Relaxed structures: GeBiSbS4

Biaxial strain was applied to a sheet of GeBiSbS4 in its plane. Positive strain is tensile. Only the atoms relaxed in the strained cells.

A sheet of GeBiSbS4, unstable to distortion according to a learned potential, relaxed in PBEsol (GPAW):
7
Lattice="3.8802 0 0 -1.9401 3.3603 0 0 0 22.7213" pbc="T T F"
S 0 0 6.536
Bi 1.94 1.12 8.04
S 0 2.24 9.959
Ge 0 0 11.46
S 1.94 1.12 12.956
Sb 0 2.24 14.757
S 0 0 16.17

A sheet of GeBiSbS4, +0.5% biaxial strain in its plane, relaxed in PBEsol (GPAW):
7
Lattice="3.8996 0 0 -1.9498 3.3772 0 0 0 22.7213" pbc="T T F"
S 0 0 6.561
Bi 1.95 1.126 8.054
S 0 2.251 9.964
Ge 0 0 11.461
S 1.95 1.126 12.949
Sb 0 2.251 14.743
S 0 0 16.146

A sheet of GeBiSbS4, +1% biaxial strain in its plane, relaxed in PBEsol (GPAW):
7
Lattice="3.919 0 0 -1.9595 3.394 0 0 0 22.7213" pbc="T T F"
S 0 0 6.586
Bi 1.96 1.131 8.068
S 0 2.263 9.97
Ge 0 0 11.461
S 1.96 1.131 12.942
Sb 0 2.263 14.729
S 0 0 16.122

A sheet of GeBiSbS4, +2% biaxial strain in its plane, relaxed in PBEsol (GPAW):
7
Lattice="3.9579 0 0 -1.9789 3.4276 0 0 0 22.7213" pbc="T T F"
S 0 0 6.636
Bi 1.979 1.143 8.097
S 0 2.285 9.982
Ge 0 0 11.46
S 1.979 1.143 12.928
Sb 0 2.285 14.7
S 0 0 16.074
